Relaxed structures: NaScBi2O6

In NaScBi2O6, every Sc atom was replaced by Y, La or Lu. Each began in the structure of NaScBi2O6, and the atoms and the lattice relaxed within its symmetry.

NaScBi2O6 (R3), relaxed in BLYP (VASP):
{"group": "R3", "cell": {"a": 5.727, "c": 15.923}, "sites": [["Bi", "3a", 0, 0, 0.274], ["Bi", "3a", 0, 0, 0.7859], ["Na", "3a", 0, 0, 0.0005], ["O", "9b", 0.0268, 0.6275, 0.056], ["O", "9b", 0.0424, 0.3502, 0.5404], ["Sc", "3a", 0, 0, 0.4814]]}

NaScBi2O6 (R3), relaxed in r2SCAN+D3(BJ)-ATM (our DFT code):
{"group": "R3", "cell": {"a": 5.592, "c": 15.408}, "sites": [["Bi", "3a", 0, 0, 0.2141], ["Bi", "3a", 0, 0, 0.7262], ["Na", "3a", 0, 0, 0.0016], ["O", "9b", 0.0212, 0.3827, 0.7919], ["O", "9b", 0.0633, 0.7068, 0.2779], ["Sc", "3a", 0, 0, 0.5179]]}

NaYBi2O6 (R3), relaxed in PBEsol (our DFT code):
{"group": "R3", "cell": {"a": 5.769, "c": 15.466}, "sites": [["Bi", "3a", 0, 0, 0.2756], ["Bi", "3a", 0, 0, 0.7845], ["Na", "3a", 0, 0, 0.001], ["O", "9b", 0.005, 0.2943, 0.8739], ["O", "9b", 0.0164, 0.6136, 0.0529], ["Y", "3a", 0, 0, 0.4892]]}

NaYBi2O6 (R3), relaxed in BLYP (VASP):
{"group": "R3", "cell": {"a": 5.887, "c": 15.98}, "sites": [["Bi", "3a", 0, 0, 0.2156], ["Bi", "3a", 0, 0, 0.7256], ["Na", "3a", 0, 0, 0.9998], ["O", "9b", 0.0398, 0.3687, 0.7927], ["O", "9b", 0.066, 0.7159, 0.2791], ["Y", "3a", 0, 0, 0.5128]]}

NaYBi2O6 (R3), relaxed in HSE06 (VASP):
{"group": "R3", "cell": {"a": 5.749, "c": 15.589}, "sites": [["Bi", "3a", 0, 0, 0.2751], ["Bi", "3a", 0, 0, 0.7854], ["Na", "3a", 0, 0, 0.0017], ["O", "9b", 0.0095, 0.2968, 0.8727], ["O", "9b", 0.0108, 0.6102, 0.0543], ["Y", "3a", 0, 0, 0.4875]]}

NaLaBi2O6 (R3), relaxed in PBEsol (our DFT code):
{"group": "R3", "cell": {"a": 5.931, "c": 15.153}, "sites": [["Bi", "3a", 0, 0, 0.2783], ["Bi", "3a", 0, 0, 0.7821], ["La", "3a", 0, 0, 0.5042], ["Na", "3a", 0, 0, 0.0035], ["O", "9b", 0.0095, 0.6021, 0.0487], ["O", "9b", 0.0331, 0.4018, 0.5389]]}

NaLaBi2O6 (R3), relaxed in BLYP (VASP):
{"group": "R3", "cell": {"a": 6.053, "c": 15.732}, "sites": [["Bi", "3a", 0, 0, 0.2772], ["Bi", "3a", 0, 0, 0.7823], ["La", "3a", 0, 0, 0.5003], ["Na", "3a", 0, 0, 0.0007], ["O", "9b", 0.0101, 0.606, 0.0503], ["O", "9b", 0.0311, 0.3979, 0.5398]]}

NaLaBi2O6 (R3), relaxed in HSE06 (VASP):
{"group": "R3", "cell": {"a": 5.918, "c": 15.236}, "sites": [["Bi", "3a", 0, 0, 0.217], ["Bi", "3a", 0, 0, 0.7214], ["La", "3a", 0, 0, 0.4965], ["Na", "3a", 0, 0, 0.9963], ["O", "9b", 0.0711, 0.3662, 0.7955], ["O", "9b", 0.0742, 0.7366, 0.2838]]}

NaLuBi2O6 (R3), relaxed in PBEsol (our DFT code):
{"group": "R3", "cell": {"a": 5.721, "c": 15.488}, "sites": [["Bi", "3a", 0, 0, 0.2749], ["Bi", "3a", 0, 0, 0.7849], ["Lu", "3a", 0, 0, 0.4864], ["Na", "3a", 0, 0, 0.0005], ["O", "9b", 0.0196, 0.6172, 0.0537], ["O", "9b", 0.042, 0.3692, 0.541]]}

NaLuBi2O6 (R3), relaxed in BLYP (VASP):
{"group": "R3", "cell": {"a": 5.847, "c": 15.992}, "sites": [["Bi", "3a", 0, 0, 0.274], ["Bi", "3a", 0, 0, 0.7848], ["Lu", "3a", 0, 0, 0.485], ["Na", "3a", 0, 0, 0.0001], ["O", "9b", 0.0197, 0.6203, 0.0549], ["O", "9b", 0.0373, 0.3665, 0.5407]]}

NaLuBi2O6 (R3), relaxed in r2SCAN+D3(BJ)-ATM (our DFT code):
{"group": "R3", "cell": {"a": 5.708, "c": 15.452}, "sites": [["Bi", "3a", 0, 0, 0.2151], ["Bi", "3a", 0, 0, 0.7256], ["Lu", "3a", 0, 0, 0.5137], ["Na", "3a", 0, 0, 0.0008], ["O", "9b", 0.0057, 0.296, 0.1255], ["O", "9b", 0.0643, 0.7144, 0.2792]]}

NaLuBi2O6 (R3), relaxed in HSE06 (VASP):
{"group": "R3", "cell": {"a": 5.713, "c": 15.621}, "sites": [["Bi", "3a", 0, 0, 0.2746], ["Bi", "3a", 0, 0, 0.7858], ["Lu", "3a", 0, 0, 0.4853], ["Na", "3a", 0, 0, 0.0015], ["O", "9b", 0.0025, 0.2953, 0.873], ["O", "9b", 0.0125, 0.6128, 0.0549]]}

NaYBi2O6 (R3), held on the lattice of NaScBi2O6, relaxed in r2SCAN (our DFT code):
{"group": "R3", "cell": {"a": 5.604, "c": 15.48}, "sites": [["Bi", "3a", 0, 0, 0.2767], ["Bi", "3a", 0, 0, 0.7838], ["Na", "3a", 0, 0, 0.9966], ["O", "9b", 0.0054, 0.2919, 0.8751], ["O", "9b", 0.0133, 0.6253, 0.0532], ["Y", "3a", 0, 0, 0.4891]]}

NaYBi2O6 (R3), held on the lattice of NaScBi2O6, relaxed in PBEsol (our DFT code):
{"group": "R3", "cell": {"a": 5.606, "c": 15.447}, "sites": [["Bi", "3a", 0, 0, 0.2164], ["Bi", "3a", 0, 0, 0.7233], ["Na", "3a", 0, 0, 0.0024], ["O", "9b", 0.0452, 0.3751, 0.7914], ["O", "9b", 0.0583, 0.7085, 0.2807], ["Y", "3a", 0, 0, 0.5108]]}

NaYBi2O6 (R3), held on the lattice of NaScBi2O6, relaxed in BLYP (VASP):
{"group": "R3", "cell": {"a": 5.727, "c": 15.924}, "sites": [["Bi", "3a", 0, 0, 0.2761], ["Bi", "3a", 0, 0, 0.7837], ["Na", "3a", 0, 0, 0.997], ["O", "9b", 0.0027, 0.2947, 0.8752], ["O", "9b", 0.0169, 0.6269, 0.0536], ["Y", "3a", 0, 0, 0.4876]]}

NaYBi2O6 (R3), held on the lattice of NaScBi2O6, relaxed in HSE06 (VASP):
{"group": "R3", "cell": {"a": 5.591, "c": 15.568}, "sites": [["Bi", "3a", 0, 0, 0.2153], ["Bi", "3a", 0, 0, 0.7231], ["Na", "3a", 0, 0, 0.002], ["O", "9b", 0.0467, 0.3724, 0.7927], ["O", "9b", 0.0572, 0.7125, 0.2795], ["Y", "3a", 0, 0, 0.5122]]}
